Crystal record: Ag2Cu2TiS4 (I-42m)

The starting structure is a calculated one, made by putting other elements into a structure from the Materials Project or the Crystallography Open Database and relaxing it with the learned potential PET-OMat.

We optimised the atoms and lattice with plane-wave PBEsol in Quantum ESPRESSO, keeping the symmetry. For comparison we relaxed it with the hybrid HSE06 (VASP), the machine-learned potential PET-OMat-S and r2SCAN (VASP).

Computing times, on virtual CPUs of a shared AMD EPYC server
Method | k-points | One run
PBEsol (Quantum ESPRESSO) | 6×6×6 | 3.7 min on 8 CPUs
r2SCAN (VASP) | 6×6×6 | not given
TM (VASP) | 6×6×6 | not given
B3LYP (VASP) | 4×4×4 | not given
HSE06 (VASP) | 3×3×3 | not given
PET-OMat-S | n/a | under 1 s on 1 CPU
One run is the wall time to compute the 9-atom cell from scratch, at fixed geometry with those k-points, plus any analysis of its bands, orbitals and charges, which differs between methods. Semilocal runs correct the energies, forces and stresses of HSE06 (VASP) for a coarse k-mesh, and a single run's time leaves them out.

The formation energy's elemental references include the S8 molecule. The HSE06 k-mesh is coarse, which can put its gap about 0.1 eV off.

{"space_group": "I-42m (No. 121)", "abc_angstrom": [5.455, 5.455, 11.491], "angles": [90, 90, 90], "sites": [["S", "8i", 0.2519, 0.2519, 0.3914], ["Ti", "2a", 0, 0, 0], ["Cu", "4c", 0, 0.5, 0], ["Ag", "4e", 0, 0, 0.2526]]}

At 0 K, PBEsol finds no imaginary vibration at the zone centre.

Property | PBEsol | HSE06 | PET-OMat-S | r2SCAN
Band gap (eV) | 1.50 | 2.55 | n/a | 1.74
Formation energy (eV/atom) | −0.591 | −0.695 | −0.573 | n/a
Volume per atom (Å³) | 18.99 | 20.24 | 20.16 | 19.84
Bulk modulus (GPa) | 74 | n/a | 59 | 64
Shear modulus (GPa) | 27 | n/a | 24 | 22
Debye temperature from elasticity (K) | 288 | n/a | 278 | 265
Highest TO phonon at Γ (cm⁻¹) | 430 | n/a | 401 | 427

In PBEsol the gap is indirect; the valence edge is mainly S p and Cu d; the conduction edge is mainly Ag s and S s.